Relaxed structures: Sr2PtAuGa12

Biaxial strain was applied to Sr2PtAuGa12 in the (100) plane. Positive strain is tensile. Indices refer to the conventional cell of the ordered crystal (I4/mmm). On the tetragonal axes of the simpler crystal in which Au and Pt aren't told apart, (100) is of the type {110}. The atoms and the rest of the lattice relaxed, so that the only stress is the imposed one.

Sr2PtAuGa12 (I4/mmm), relaxed in PBEsol:
{"group": "I4/mmm", "cell": {"a": 6.207, "c": 16.136}, "sites": [["Au", "2a", 0, 0, 0], ["Ga", "8g", 0, 0.5, 0.1738], ["Ga", "16m", 0.2446, 0.2446, 0.4133], ["Pt", "2b", 0, 0, 0.5], ["Sr", "4e", 0, 0, 0.2471]]}

Sr2PtAuGa12 (I4/mmm), relaxed in HSE06:
{"group": "I4/mmm", "cell": {"a": 6.27, "c": 16.267}, "sites": [["Au", "2a", 0, 0, 0], ["Ga", "8g", 0, 0.5, 0.1735], ["Ga", "16m", 0.2436, 0.2436, 0.4142], ["Pt", "2b", 0, 0, 0.5], ["Sr", "4e", 0, 0, 0.2468]]}

Sr2PtAuGa12 (I4/mmm), relaxed in HISS:
{"group": "I4/mmm", "cell": {"a": 6.239, "c": 16.148}, "sites": [["Au", "2a", 0, 0, 0], ["Ga", "8g", 0, 0.5, 0.1735], ["Ga", "16m", 0.2435, 0.2435, 0.4141], ["Pt", "2b", 0, 0, 0.5], ["Sr", "4e", 0, 0, 0.2469]]}

Sr2PtAuGa12 (I4/mmm), +1% biaxial strain in the (100) plane, relaxed in r2SCAN:
{"group": "Immm", "cell": {"a": 6.198, "b": 6.322, "c": 16.281}, "sites": [["Au", "2a", 0, 0, 0], ["Ga", "4j", 0, 0.5, 0.1737], ["Ga", "4j", 0, 0.5, 0.3273], ["Ga", "16o", 0.2444, 0.2432, 0.4138], ["Pt", "2c", 0, 0, 0.5], ["Sr", "4i", 0, 0, 0.2468]]}

Sr2PtAuGa12 (I4/mmm), +1% biaxial strain in the (100) plane, relaxed in PBEsol:
{"group": "Immm", "cell": {"a": 6.145, "b": 6.269, "c": 16.297}, "sites": [["Au", "2a", 0, 0, 0], ["Ga", "4j", 0, 0.5, 0.1745], ["Ga", "4j", 0, 0.5, 0.3265], ["Ga", "16o", 0.2451, 0.2439, 0.4134], ["Pt", "2c", 0, 0, 0.5], ["Sr", "4i", 0, 0, 0.247]]}

Sr2PtAuGa12 (I4/mmm), +1% biaxial strain in the (100) plane, relaxed in HSE06:
{"group": "Immm", "cell": {"a": 6.212, "b": 6.335, "c": 16.431}, "sites": [["Au", "2a", 0, 0, 0], ["Ga", "4j", 0, 0.5, 0.1742], ["Ga", "4j", 0, 0.5, 0.3269], ["Ga", "16o", 0.2441, 0.2429, 0.4143], ["Pt", "2c", 0, 0, 0.5], ["Sr", "4i", 0, 0, 0.2467]]}

Sr2PtAuGa12 (I4/mmm), +1% biaxial strain in the (100) plane, relaxed in HISS:
{"group": "Immm", "cell": {"a": 6.182, "b": 6.302, "c": 16.31}, "sites": [["Au", "2a", 0, 0, 0], ["Ga", "4j", 0, 0.5, 0.1741], ["Ga", "4j", 0, 0.5, 0.3269], ["Ga", "16o", 0.244, 0.2428, 0.4143], ["Pt", "2c", 0, 0, 0.5], ["Sr", "4i", 0, 0, 0.2468]]}

Sr2PtAuGa12 (I4/mmm), +2% biaxial strain in the (100) plane, relaxed in r2SCAN:
{"group": "Immm", "cell": {"a": 6.144, "b": 6.385, "c": 16.442}, "sites": [["Au", "2a", 0, 0, 0], ["Ga", "4j", 0, 0.5, 0.1742], ["Ga", "4j", 0, 0.5, 0.3277], ["Ga", "16o", 0.2449, 0.2424, 0.414], ["Pt", "2c", 0, 0, 0.5], ["Sr", "4i", 0, 0, 0.2465]]}

Sr2PtAuGa12 (I4/mmm), +2% biaxial strain in the (100) plane, relaxed in PBEsol:
{"group": "Immm", "cell": {"a": 6.091, "b": 6.331, "c": 16.459}, "sites": [["Au", "2a", 0, 0, 0], ["Ga", "4j", 0, 0.5, 0.1751], ["Ga", "4j", 0, 0.5, 0.327], ["Ga", "16o", 0.2457, 0.2431, 0.4136], ["Pt", "2c", 0, 0, 0.5], ["Sr", "4i", 0, 0, 0.2468]]}

Sr2PtAuGa12 (I4/mmm), +2% biaxial strain in the (100) plane, relaxed in HSE06:
{"group": "Immm", "cell": {"a": 6.161, "b": 6.398, "c": 16.594}, "sites": [["Au", "2a", 0, 0, 0], ["Ga", "4j", 0, 0.5, 0.1747], ["Ga", "4j", 0, 0.5, 0.3273], ["Ga", "16o", 0.2446, 0.242, 0.4144], ["Pt", "2c", 0, 0, 0.5], ["Sr", "4i", 0, 0, 0.2465]]}

Sr2PtAuGa12 (I4/mmm), +2% biaxial strain in the (100) plane, relaxed in HISS:
{"group": "Immm", "cell": {"a": 6.132, "b": 6.365, "c": 16.471}, "sites": [["Au", "2a", 0, 0, 0], ["Ga", "4j", 0, 0.5, 0.1745], ["Ga", "4j", 0, 0.5, 0.3273], ["Ga", "16o", 0.2444, 0.2421, 0.4144], ["Pt", "2c", 0, 0, 0.5], ["Sr", "4i", 0, 0, 0.2466]]}

Sr2PtAuGa12 (I4/mmm), +3% biaxial strain in the (100) plane, relaxed in r2SCAN:
{"group": "Immm", "cell": {"a": 6.095, "b": 6.447, "c": 16.603}, "sites": [["Au", "2a", 0, 0, 0], ["Ga", "4j", 0, 0.5, 0.1747], ["Ga", "4j", 0, 0.5, 0.3283], ["Ga", "16o", 0.2454, 0.2415, 0.4141], ["Pt", "2c", 0, 0, 0.5], ["Sr", "4i", 0, 0, 0.246]]}

Sr2PtAuGa12 (I4/mmm), +3% biaxial strain in the (100) plane, relaxed in PBEsol:
{"group": "Immm", "cell": {"a": 6.044, "b": 6.393, "c": 16.62}, "sites": [["Au", "2a", 0, 0, 0], ["Ga", "4j", 0, 0.5, 0.1756], ["Ga", "4j", 0, 0.5, 0.3275], ["Ga", "16o", 0.2461, 0.2422, 0.4138], ["Pt", "2c", 0, 0, 0.5], ["Sr", "4i", 0, 0, 0.2462]]}

Sr2PtAuGa12 (I4/mmm), +3% biaxial strain in the (100) plane, relaxed in HSE06:
{"group": "Immm", "cell": {"a": 6.114, "b": 6.461, "c": 16.757}, "sites": [["Au", "2a", 0, 0, 0], ["Ga", "4j", 0, 0.5, 0.1752], ["Ga", "4j", 0, 0.5, 0.328], ["Ga", "16o", 0.2451, 0.241, 0.4145], ["Pt", "2c", 0, 0, 0.5], ["Sr", "4i", 0, 0, 0.2459]]}

Sr2PtAuGa12 (I4/mmm), +3% biaxial strain in the (100) plane, relaxed in HISS:
{"group": "Immm", "cell": {"a": 6.084, "b": 6.427, "c": 16.633}, "sites": [["Au", "2a", 0, 0, 0], ["Ga", "4j", 0, 0.5, 0.175], ["Ga", "4j", 0, 0.5, 0.3279], ["Ga", "16o", 0.2449, 0.241, 0.4145], ["Pt", "2c", 0, 0, 0.5], ["Sr", "4i", 0, 0, 0.246]]}

Sr2PtAuGa12 (I4/mmm), +3% biaxial strain in the (100) plane, other dimensions held, relaxed in r2SCAN:
{"group": "Immm", "cell": {"a": 6.259, "b": 6.447, "c": 16.603}, "sites": [["Au", "2a", 0, 0, 0], ["Ga", "4j", 0, 0.5, 0.1735], ["Ga", "4j", 0, 0.5, 0.3281], ["Ga", "16o", 0.2437, 0.2417, 0.4147], ["Pt", "2c", 0, 0, 0.5], ["Sr", "4i", 0, 0, 0.2458]]}

Sr2PtAuGa12 (I4/mmm), +3% biaxial strain in the (100) plane, other dimensions held, relaxed in PBEsol:
{"group": "Immm", "cell": {"a": 6.207, "b": 6.393, "c": 16.62}, "sites": [["Au", "2a", 0, 0, 0], ["Ga", "4j", 0, 0.5, 0.1743], ["Ga", "4j", 0, 0.5, 0.3274], ["Ga", "16o", 0.2446, 0.2424, 0.4144], ["Pt", "2c", 0, 0, 0.5], ["Sr", "4i", 0, 0, 0.2458]]}

Sr2PtAuGa12 (I4/mmm), +3% biaxial strain in the (100) plane, other dimensions held, relaxed in HSE06:
{"group": "Immm", "cell": {"a": 6.272, "b": 6.461, "c": 16.757}, "sites": [["Au", "2a", 0, 0, 0], ["Ga", "4j", 0, 0.5, 0.174], ["Ga", "4j", 0, 0.5, 0.3278], ["Ga", "16o", 0.2434, 0.2411, 0.4151], ["Pt", "2c", 0, 0, 0.5], ["Sr", "4i", 0, 0, 0.2456]]}

Sr2PtAuGa12 (I4/mmm), +3% biaxial strain in the (100) plane, other dimensions held, relaxed in HISS:
{"group": "Immm", "cell": {"a": 6.24, "b": 6.427, "c": 16.633}, "sites": [["Au", "2a", 0, 0, 0], ["Ga", "4j", 0, 0.5, 0.1738], ["Ga", "4j", 0, 0.5, 0.3278], ["Ga", "16o", 0.2431, 0.2411, 0.4151], ["Pt", "2c", 0, 0, 0.5], ["Sr", "4i", 0, 0, 0.2457]]}
